Relaxed structures: NaCrS2

In NaCrS2, every Cr atom was replaced by Ti, V or In. Each began in the structure of NaCrS2, and the atoms and the lattice relaxed within its symmetry.

NaCrS2 (R-3m), spin-polarized, relaxed in PBEsol (VASP):
{"group": "R-3m", "cell": {"a": 3.537, "c": 19.236}, "sites": [["Cr", "3a", 0, 0, 0], ["Na", "3b", 0, 0, 0.5], ["S", "6c", 0, 0, 0.2677]]}

NaVS2 (R-3m), spin-polarized, not the ground state, unstable to distortion according to a learned potential, relaxed in PBEsol (VASP):
{"group": "R-3m", "cell": {"a": 3.526, "c": 19.475}, "sites": [["Na", "3b", 0, 0, 0.5], ["S", "6c", 0, 0, 0.2655], ["V", "3a", 0, 0, 0]]}

NaTiS2 (R-3m), held on the lattice of NaCrS2, spin-polarized, relaxed in PBEsol (VASP):
{"group": "R-3m", "cell": {"a": 3.538, "c": 19.236}, "sites": [["Na", "3b", 0, 0, 0.5], ["S", "6c", 0, 0, 0.2615], ["Ti", "3a", 0, 0, 0]]}
